Relaxed structures: La3CoAl3Sn2

One point defect at a time was put into La3CoAl3Sn2: Sn-on-Al antisite; La vacancy; Co-on-La antisite. The perfect cell has 27 atoms. Its lattice was held, and the atoms relaxed.

La3CoAl3Sn2 (P31m), relaxed in SG4 (VASP):
{"group": "P31m", "cell": {"a": 7.38, "c": 4.463}, "sites": [["Al", "3c", 0, 0.2152, 0.4999], ["Co", "1a", 0, 0, 0.0003], ["La", "3c", 0, 0.6165, 0.9999], ["Sn", "2b", "1/3", "2/3", 0.5]]}

A neutral Sn-on-Al antisite in La3CoAl3Sn2 (P31m), 27-atom cell, spin-polarized, relaxed in r2SCAN (our DFT code):
27
Lattice="-7.4959 0 -4.5042 3.748 6.4917 -4.5042 3.748 -6.4917 -4.5042" pbc="T T T"
Al -0.772 -1.462 -11.254
Al 1.652 -0.063 -11.254
Sn -0.815 1.412 -11.292
La -2.299 -3.993 -9.006
La 1.448 -2.508 -8.994
La -2.862 0.024 -9.037
La 4.607 -0.005 -9.006
La 1.41 2.49 -9.037
La -2.313 4.007 -9.024
Co 0.039 -0.068 -8.942
Sn -3.734 -2.054 -6.77
Al -0.787 -1.355 -6.76
Al 1.567 0.004 -6.76
Sn -3.735 2.141 -6.755
Sn 3.645 2.207 -6.77
Sn 0.013 4.305 -6.755
Sn 0 -4.326 -6.742
Sn 3.746 -2.163 -6.742
Al -0.791 1.37 -6.721
La 1.413 -2.448 -4.502
La -2.86 0.008 -4.479
Co -0.01 0.016 -4.502
La 1.423 2.481 -4.479
Al -0.795 -1.355 -2.251
Al 1.571 0.011 -2.251
Al -0.79 1.368 -2.259
Co 0.026 -0.046 -0.078

A neutral Sn-on-Al antisite in La3CoAl3Sn2 (P31m), 27-atom cell, spin-polarized, relaxed in PBEsol (our DFT code):
27
Lattice="-7.3949 0 -4.4583 3.6975 6.4042 -4.4583 3.6975 -6.4042 -4.4583" pbc="T T T"
Sn -0.812 1.407 -11.174
Al -0.775 -1.454 -11.146
Al 1.647 -0.055 -11.146
La -2.266 -3.934 -8.913
La 1.425 -2.469 -8.909
Co 0.034 -0.058 -8.853
La -2.827 0.02 -8.945
La 4.539 -0.005 -8.913
La 1.396 2.458 -8.945
La -2.282 3.952 -8.93
Sn 0.005 -4.268 -6.676
Sn 3.693 -2.138 -6.676
Sn -3.685 -2.029 -6.699
Al -0.79 -1.361 -6.693
Al 1.574 0.003 -6.693
Al -0.789 1.367 -6.66
Sn -3.685 2.111 -6.688
Sn 3.599 2.177 -6.699
Sn 0.014 4.247 -6.688
La 1.401 -2.427 -4.455
La -2.828 0.007 -4.435
Co -0.005 0.009 -4.45
La 1.408 2.453 -4.435
Al -0.801 -1.356 -2.221
Al 1.575 0.015 -2.221
Al -0.792 1.373 -2.229
Co 0.026 -0.045 -0.069

A neutral La vacancy in La3CoAl3Sn2 (P31m), 27-atom cell, relaxed in r2SCAN (our DFT code):
26
Lattice="-7.4959 0 -4.5042 3.748 6.4917 -4.5042 3.748 -6.4917 -4.5042" pbc="T T T"
Al -0.752 -1.407 -11.365
Al 1.594 -0.052 -11.365
Al -0.771 1.336 -11.31
La -2.324 -3.971 -9.016
La 1.433 -2.483 -9.002
La -2.822 0.03 -9.002
Co 0.024 -0.041 -9.018
La 4.601 0.027 -9.016
La 1.385 2.459 -9.002
Sn -0.022 -4.325 -6.761
Sn 3.757 -2.144 -6.761
Al -0.797 -1.365 -6.771
Al 1.581 0.008 -6.771
Sn -3.683 2.209 -6.806
Sn -0.071 4.294 -6.806
Sn -3.831 -2.193 -6.703
Al -0.798 1.383 -6.668
Sn 3.814 2.221 -6.703
Co 3.666 -6.35 -4.515
La 1.421 -2.461 -4.513
La -2.911 -0.037 -4.51
Co -0.014 0.023 -4.497
La 1.487 2.502 -4.51
Al -0.76 1.317 -2.278
Al -0.756 -1.422 -2.125
Al 1.61 -0.056 -2.125

A neutral La vacancy in La3CoAl3Sn2 (P31m), 27-atom cell, relaxed in PBEsol (our DFT code):
26
Lattice="-7.3949 0 -4.4583 3.6975 6.4042 -4.4583 3.6975 -6.4042 -4.4583" pbc="T T T"
Al -0.759 -1.402 -11.257
Al 1.594 -0.044 -11.257
Al -0.771 1.335 -11.179
La -2.288 -3.915 -8.923
La 1.412 -2.445 -8.91
La -2.791 -0.001 -8.897
Co 0.02 -0.035 -8.927
La 4.534 0.024 -8.923
La 1.396 2.417 -8.897
Sn -3.631 2.19 -6.759
Sn -0.082 4.239 -6.759
Sn -0.016 -4.27 -6.693
Sn 3.706 -2.121 -6.693
Al -0.795 -1.379 -6.683
Al 1.592 -0.002 -6.683
Sn -3.79 -2.181 -6.606
Al -0.788 1.365 -6.619
Sn 3.784 2.192 -6.606
Co 3.612 -6.256 -4.475
La 1.411 -2.444 -4.465
La -2.864 -0.023 -4.474
La 1.452 2.469 -4.474
Co -0.011 0.02 -4.441
Al -0.777 1.346 -2.253
Al -0.768 -1.402 -2.125
Al 1.598 -0.036 -2.125

A neutral La vacancy in La3CoAl3Sn2 (P31m), 27-atom cell, relaxed in SG4 (VASP):
26
Lattice="-7.3802 0 -4.4629 3.6901 6.3914 -4.4629 3.6901 -6.3914 -4.4629" pbc="T T T"
Al -0.763 -1.403 -11.256
Al 1.596 -0.041 -11.256
Al -0.77 1.334 -11.192
La -2.278 -3.904 -8.932
La 1.413 -2.447 -8.911
La -2.793 -0.003 -8.902
Co 0.024 -0.041 -8.935
La 4.52 0.021 -8.932
La 1.399 2.418 -8.902
Sn -3.615 2.198 -6.775
Sn -0.096 4.229 -6.775
Sn -0.018 -4.264 -6.698
Sn 3.702 -2.117 -6.698
Al -0.799 -1.385 -6.686
Al 1.599 -0.001 -6.686
Sn -3.795 -2.183 -6.604
Al -0.786 1.361 -6.626
Sn 3.788 2.194 -6.604
Co 3.611 -6.254 -4.48
La 1.413 -2.447 -4.475
La -2.872 -0.019 -4.483
La 1.453 2.477 -4.483
Co -0.009 0.016 -4.445
Al -0.78 1.351 -2.255
Al -0.776 -1.4 -2.146
Al 1.6 -0.028 -2.146

A neutral Co-on-La antisite in La3CoAl3Sn2 (P31m), 27-atom cell, spin-polarized, relaxed in r2SCAN (our DFT code) (doubtful):
27
Lattice="-7.4959 0 -4.5042 3.748 6.4917 -4.5042 3.748 -6.4917 -4.5042" pbc="T T T"
Al -0.733 -1.426 -11.351
Al 1.646 -0.079 -11.379
Al -0.711 1.339 -11.289
Co 0.067 -0.039 -9.071
Co -3.425 4.213 -9.068
Co -3.743 -6.436 -8.984
La -2.24 -3.95 -9.028
La 1.491 -2.478 -8.965
La -2.798 0.044 -8.989
La 4.616 0.028 -8.983
La 1.444 2.474 -8.979
Sn -3.571 2.295 -6.856
Sn 0.018 -4.339 -6.753
Al -0.778 -1.394 -6.753
Sn -0.028 4.3 -6.796
Sn -3.774 -2.21 -6.709
Sn 3.798 -2.149 -6.74
Al 1.611 -0.006 -6.744
Al -0.76 1.377 -6.704
Sn 3.879 2.253 -6.663
La 1.476 -2.491 -4.514
La -2.914 -0.019 -4.538
Co -0.013 -0.047 -4.505
La 1.485 2.474 -4.485
Al -0.752 1.306 -2.254
Al -0.83 -1.455 -2.202
Al 1.585 -0.138 -2.1

A neutral Co-on-La antisite in La3CoAl3Sn2 (P31m), 27-atom cell, spin-polarized, relaxed in PBEsol (our DFT code):
27
Lattice="-7.3949 0 -4.4583 3.6975 6.4042 -4.4583 3.6975 -6.4042 -4.4583" pbc="T T T"
Al 1.63 -0.077 -11.265
Al -0.748 -1.421 -11.229
Al -0.706 1.33 -11.195
Co 0.066 -0.066 -8.961
Co -3.443 4.147 -8.976
La -2.203 -3.904 -8.936
La 1.467 -2.436 -8.872
La -2.745 0.025 -8.896
La 4.568 0.017 -8.893
La 1.438 2.417 -8.886
Sn -3.514 2.283 -6.817
Sn -0.063 4.241 -6.767
Sn 0.02 -4.289 -6.682
Sn 3.748 -2.125 -6.67
Al -0.763 -1.394 -6.677
Al 1.626 -0.007 -6.665
Sn -3.742 -2.196 -6.617
Al -0.739 1.349 -6.626
Sn 3.862 2.24 -6.57
Co 3.694 -6.334 -4.462
La 1.454 -2.449 -4.471
La -2.849 -0.004 -4.503
La 1.461 2.456 -4.459
Co -0.018 -0.043 -4.397
Al -0.825 -1.433 -2.19
Al -0.759 1.332 -2.218
Al 1.578 -0.123 -2.093
